Relaxed structures: AgS2

One point defect at a time was put into AgS2: S vacancy (site 4 of 4); Ag-on-S antisite (site 4 of 4); Ag vacancy (site 2 of 2). The perfect cell has 36 atoms. Its lattice was held, and the atoms relaxed.

AgS2 (Cc), relaxed in r2SCAN:
{"group": "Cc", "cell": {"a": 6.387, "b": 11.122, "c": 7.863, "beta": 111.38}, "sites": [["Ag", "4a", 0.0042, 0.0413, 0.0066], ["Ag", "4a", 0.4713, 0.1974, 0.9593], ["S", "4a", 0.0373, 0.2237, 0.7819], ["S", "4a", 0.0785, 0.4861, 0.3247], ["S", "4a", 0.1225, 0.1188, 0.3255], ["S", "4a", 0.4739, 0.1341, 0.4251]]}

AgS2 (Cc), relaxed in r2SCAN+D4:
{"group": "Cc", "cell": {"a": 6.342, "b": 11.087, "c": 7.748, "beta": 111.9}, "sites": [["Ag", "4a", 0.0042, 0.039, 0.0094], ["Ag", "4a", 0.4726, 0.1922, 0.9572], ["S", "4a", 0.0346, 0.2194, 0.7798], ["S", "4a", 0.0776, 0.491, 0.3206], ["S", "4a", 0.1222, 0.122, 0.3286], ["S", "4a", 0.4765, 0.1382, 0.4276]]}

A neutral S vacancy (site 4 of 4) in AgS2 (Cc), 36-atom cell, relaxed in r2SCAN:
35
Lattice="-0.3892 -5.5609 -7.3189 -0.3892 5.5609 -7.3189 9.5801 5.5609 -0.0808" pbc="T T T"
Ag 2.427 2.103 -14.323
S 5.56 4.036 -14.185
S 7.563 4.327 -13.504
S 1.496 0.115 -13.091
S 4.809 2.457 -13.105
Ag 7.513 5.078 -11.152
Ag 1.016 -2.058 -10.667
Ag 4.353 3.332 -10.721
S 7.407 1.43 -10.466
S 0.957 1.64 -10.505
S 2.912 1.362 -9.845
S 6.097 6.825 -9.837
S -0.007 0.017 -9.696
S 3.199 5.342 -9.749
S 6.626 3.036 -9.446
Ag 2.816 0.444 -7.547
Ag 5.908 6.017 -7.492
Ag -0.116 -5.004 -7.311
Ag 6.063 2.139 -7.098
S 9.143 4.066 -6.884
S 2.763 4.063 -6.753
Ag 9.242 7.798 -6.302
S 1.53 -1.276 -6.113
S 4.972 0.105 -6.133
S 4.74 4.191 -6.115
S 8.085 5.648 -6.146
S 8.354 2.47 -5.801
S 2.059 2.409 -5.704
Ag 1.489 -0.229 -3.91
Ag 4.537 5.077 -3.756
Ag 7.413 3.403 -3.709
S 4.496 1.47 -3.152
S 0.205 1.256 -2.379
S 6.81 5.364 -2.389
S 3.699 3.018 -2.052

A neutral S vacancy (site 4 of 4) in AgS2 (Cc), 36-atom cell, relaxed in PBEsol:
35
Lattice="-0.3725 -5.5007 -7.0925 -0.3725 5.5007 -7.0925 9.4951 5.5007 -0.0956" pbc="T T T"
Ag 2.383 2.093 -13.837
S 7.533 4.333 -13.079
S 4.747 2.451 -12.708
S 1.539 0.135 -12.588
Ag 7.378 5.013 -10.746
S 0.954 1.476 -10.358
Ag 4.327 3.282 -10.349
S 7.342 1.41 -10.171
S 2.904 1.307 -9.626
S 0.053 -0.132 -9.473
S 6.073 6.761 -9.526
S 3.185 5.264 -9.45
S 6.554 3.016 -9.142
Ag 2.817 0.395 -7.374
Ag 5.88 6.01 -7.206
Ag -0.04 -4.891 -6.977
Ag 6.049 2.145 -6.805
S 5.905 -1.488 -6.707
S 2.775 4.022 -6.66
S 9.061 4.08 -6.731
S 4.914 0.144 -5.975
S 4.734 4.157 -5.973
S 8.039 5.669 -5.951
S 1.546 -1.225 -5.941
Ag -0.307 2.296 -5.933
S 2.085 2.347 -5.623
S 8.28 2.482 -5.611
Ag 1.506 -0.142 -3.796
Ag 7.283 3.364 -3.588
Ag 4.543 4.949 -3.635
Ag 1.42 3.297 -3.313
S 4.457 1.451 -3.109
S 0.208 1.232 -2.258
S 6.724 5.29 -2.289
S 3.647 2.987 -1.983

A neutral S vacancy (site 4 of 4) in AgS2 (Cc), 36-atom cell, relaxed in r2SCAN+D4:
35
Lattice="-0.3639 -5.5433 -7.1855 -0.3639 5.5433 -7.1855 9.5123 5.5433 -0.1089" pbc="T T T"
Ag 2.456 2.065 -14.054
S 5.554 3.986 -13.977
S 7.57 4.267 -13.353
S 4.834 2.406 -12.879
S 1.518 0.09 -12.826
Ag 7.544 5.028 -11.011
Ag 4.345 3.377 -10.536
Ag 1.006 -1.96 -10.414
S 7.382 1.467 -10.323
S 0.988 1.709 -10.333
S 2.936 1.402 -9.674
S 6.096 6.812 -9.717
S -0.007 0.137 -9.463
S 3.206 5.365 -9.534
S 6.622 3.073 -9.288
Ag 2.816 0.457 -7.395
Ag 5.895 5.962 -7.4
Ag -0.08 -5.002 -7.204
Ag 6.016 2.094 -6.973
S 9.093 4 -6.802
S 2.738 4.019 -6.641
Ag 9.182 7.703 -6.335
S 1.548 -1.315 -6.018
S 4.96 0.057 -6.001
S 4.72 4.149 -6.025
S 8.042 5.571 -6.037
S 8.318 2.416 -5.704
S 2.033 2.383 -5.583
Ag 1.487 -0.271 -3.824
Ag 4.523 5.082 -3.693
Ag 7.382 3.422 -3.632
S 4.462 1.492 -3.128
S 0.228 1.297 -2.368
S 6.777 5.394 -2.343
S 3.688 3.049 -2.025

A neutral Ag-on-S antisite (site 4 of 4) in AgS2 (Cc), 36-atom cell, relaxed in r2SCAN:
36
Lattice="-0.3892 -5.5609 -7.3189 -0.3892 5.5609 -7.3189 9.5801 5.5609 -0.0808" pbc="T T T"
S 5.546 4.036 -14.127
S 7.512 4.278 -13.37
S 4.758 2.454 -13.067
Ag 7.404 5.171 -11.063
Ag 4.271 3.372 -10.698
S 0.98 1.516 -10.501
S 7.352 1.502 -10.482
S 2.938 1.308 -9.817
S 6.123 6.928 -9.755
S 0.03 -0.128 -9.736
S 3.171 5.403 -9.746
S 6.544 3.071 -9.42
Ag 0.073 3.47 -9.115
Ag 2.809 0.39 -7.517
Ag 5.943 6.012 -7.452
Ag 2.87 -3.422 -7.036
Ag 6.136 2.132 -7.049
S 9.174 4.006 -6.861
S 2.789 4.041 -6.836
Ag -0.335 2.23 -6.578
S 1.544 -1.314 -6.066
S 4.967 0.12 -6.104
S 4.752 4.185 -6.126
S 8.141 5.626 -6.146
S 1.862 5.663 -5.969
S 2.034 2.412 -5.776
S 8.407 2.415 -5.775
Ag 1.391 -0.289 -3.819
Ag 4.579 5.087 -3.805
Ag 7.71 3.44 -3.583
Ag 1.476 3.43 -3.468
S 4.527 1.517 -3.148
S 0.14 1.369 -2.393
S 6.788 5.411 -2.408
S 3.709 3.07 -2.083
Ag 0.149 0.186 -0.183

A neutral Ag-on-S antisite (site 4 of 4) in AgS2 (Cc), 36-atom cell, relaxed in PBEsol:
36
Lattice="-0.3725 -5.5007 -7.0925 -0.3725 5.5007 -7.0925 9.4951 5.5007 -0.0956" pbc="T T T"
S 7.494 4.247 -13.004
S 4.722 2.433 -12.677
Ag 7.357 5.087 -10.72
Ag 4.249 3.294 -10.328
S 0.966 1.493 -10.217
S 7.292 1.465 -10.225
S 2.934 1.268 -9.54
S 6.099 6.829 -9.478
S 0.045 -0.169 -9.444
S 3.151 5.303 -9.447
S 6.496 3.042 -9.147
Ag 0.119 3.432 -8.841
Ag 2.833 0.417 -7.254
Ag 5.902 5.981 -7.191
Ag 2.836 -3.353 -6.778
Ag 6.096 2.157 -6.797
S 5.883 -1.489 -6.669
S 2.747 4.03 -6.699
S 9.091 3.976 -6.723
Ag -0.331 2.216 -6.318
S 4.723 4.148 -5.971
S 8.071 5.592 -5.965
S 1.558 -1.281 -5.909
S 4.95 0.162 -5.913
S 1.862 5.646 -5.731
S 2.013 2.385 -5.625
S 8.339 2.383 -5.599
Ag 1.412 -0.26 -3.714
Ag 4.563 4.985 -3.667
Ag 7.604 3.373 -3.461
Ag 1.482 3.342 -3.329
S 4.484 1.473 -3.117
S 0.158 1.339 -2.329
S 6.721 5.32 -2.327
S 3.673 3.027 -2.025
Ag 0.187 0.219 -0.145

A neutral Ag-on-S antisite (site 4 of 4) in AgS2 (Cc), 36-atom cell, relaxed in r2SCAN+D4:
36
Lattice="-0.3639 -5.5433 -7.1855 -0.3639 5.5433 -7.1855 9.5123 5.5433 -0.1089" pbc="T T T"
Ag 2.479 2.078 -14.097
S 5.535 3.968 -13.92
S 7.523 4.21 -13.222
S 4.777 2.387 -12.84
Ag 7.41 5.14 -10.94
Ag 4.27 3.411 -10.505
S 7.333 1.54 -10.332
S 1.01 1.573 -10.331
S 2.966 1.334 -9.667
S 3.168 5.43 -9.558
S 6.124 6.915 -9.64
S 0.039 -0.032 -9.513
S 6.546 3.112 -9.261
Ag 0.134 3.528 -8.912
Ag 2.82 0.386 -7.389
Ag 5.923 5.963 -7.366
Ag -0.201 -5.264 -7.333
Ag 6.08 2.064 -6.938
S 9.115 3.937 -6.782
S 2.755 3.992 -6.731
Ag 9.179 7.67 -6.584
S 4.735 4.124 -6.065
S 1.556 -1.351 -5.983
S 4.952 0.056 -5.974
S 8.079 5.532 -6.024
S 1.875 5.608 -5.794
S 8.366 2.347 -5.683
S 2.018 2.366 -5.659
Ag 1.386 -0.269 -3.777
Ag 4.574 5.091 -3.778
Ag 7.674 3.468 -3.51
Ag 1.468 3.504 -3.362
S 4.497 1.545 -3.13
S 0.165 1.413 -2.37
S 6.746 5.446 -2.358
S 3.711 3.102 -2.044

A neutral Ag vacancy (site 2 of 2) in AgS2 (Cc), 36-atom cell, relaxed in r2SCAN:
35
Lattice="-0.3892 -5.5609 -7.3189 -0.3892 5.5609 -7.3189 9.5801 5.5609 -0.0808" pbc="T T T"
S 5.58 4.082 -14.15
S 7.535 4.228 -13.39
S 4.745 2.498 -13.117
Ag 7.44 5.125 -11.04
Ag 4.281 3.341 -10.746
S 7.389 1.458 -10.49
S 0.943 1.446 -10.449
S 0.11 -0.232 -9.784
S 3.224 5.382 -9.766
S 6.116 6.888 -9.757
S 2.924 1.334 -9.727
S 6.517 3.046 -9.466
S 0.162 3.073 -9.375
Ag 9.173 0.412 -7.448
Ag 5.957 5.989 -7.437
Ag 2.755 0.603 -7.317
Ag 2.898 -3.349 -7.129
Ag 6.088 2.222 -7.086
Ag -0.238 2.215 -7
S 9.177 4.077 -6.859
S 2.769 4.073 -6.793
S 8.206 5.732 -6.155
S 5.016 0.168 -6.095
S 4.734 4.247 -6.055
S 1.832 5.751 -6.077
S 1.535 -1.308 -6.023
S 8.342 2.504 -5.797
S 1.972 2.523 -5.722
Ag 1.328 -0.422 -3.66
Ag 4.532 5.036 -3.659
Ag 7.903 3.346 -3.416
S 4.523 1.507 -3.179
S 6.793 5.374 -2.443
S 0.115 1.38 -2.342
S 3.617 3.025 -2.191

A neutral Ag vacancy (site 2 of 2) in AgS2 (Cc), 36-atom cell, relaxed in PBEsol:
35
Lattice="-0.3725 -5.5007 -7.0925 -0.3725 5.5007 -7.0925 9.4951 5.5007 -0.0956" pbc="T T T"
S 7.507 4.215 -12.996
S 4.709 2.489 -12.741
Ag 7.392 5.04 -10.658
Ag 4.247 3.221 -10.383
S 0.952 1.382 -10.182
S 0.147 -0.316 -9.514
S 3.216 5.253 -9.472
S 6.077 6.798 -9.481
S 2.934 1.261 -9.434
S 6.474 3.006 -9.199
S 0.165 3.004 -9.086
Ag 9.116 0.455 -7.196
Ag 5.934 5.978 -7.176
Ag 2.752 0.646 -7.034
Ag 2.88 -3.219 -6.896
Ag 6.041 2.252 -6.838
S 5.921 -1.427 -6.693
Ag -0.228 2.252 -6.721
S 9.101 4.071 -6.73
S 2.75 4.064 -6.642
S 8.145 5.723 -5.978
S 4.987 0.221 -5.913
S 4.721 4.232 -5.887
S 1.839 5.758 -5.913
S 1.545 -1.26 -5.847
S 8.274 2.492 -5.647
S 1.958 2.533 -5.522
Ag 1.324 -0.486 -3.484
Ag 4.552 4.902 -3.491
Ag 7.823 3.255 -3.291
S 4.457 1.444 -3.16
S 7.716 6.913 -3.143
S 6.757 5.27 -2.351
S 0.142 1.36 -2.291
S 3.498 2.95 -2.19

A neutral Ag vacancy (site 2 of 2) in AgS2 (Cc), 36-atom cell, relaxed in r2SCAN+D4:
35
Lattice="-0.3639 -5.5433 -7.1855 -0.3639 5.5433 -7.1855 9.5123 5.5433 -0.1089" pbc="T T T"
S 5.575 4.003 -13.933
S 7.538 4.168 -13.213
S 4.748 2.422 -12.897
Ag 7.456 5.148 -10.913
Ag 4.252 3.446 -10.593
S 0.964 1.535 -10.268
S 7.376 1.544 -10.333
S 2.951 1.418 -9.585
S 6.139 6.911 -9.605
S 0.127 -0.116 -9.524
S 3.237 5.456 -9.53
S 6.518 3.129 -9.301
S 0.204 3.167 -9.2
Ag -0.343 -5.155 -7.277
Ag 5.955 5.923 -7.318
Ag 2.765 0.495 -7.244
Ag 2.808 -3.487 -7.04
Ag 6.011 2.114 -6.998
Ag -0.281 2.105 -6.911
S 9.116 3.994 -6.769
S 2.752 3.976 -6.661
S 4.987 0.083 -5.953
S 4.725 4.161 -5.957
S 8.172 5.633 -5.992
S 1.558 -1.382 -5.944
S 1.82 5.631 -5.881
S 8.296 2.422 -5.706
S 1.964 2.407 -5.623
Ag 1.364 -0.34 -3.653
Ag 4.524 5.1 -3.625
Ag 7.815 3.43 -3.379
S 4.524 1.568 -3.133
S 6.762 5.459 -2.367
S 0.159 1.464 -2.333
S 3.641 3.095 -2.13
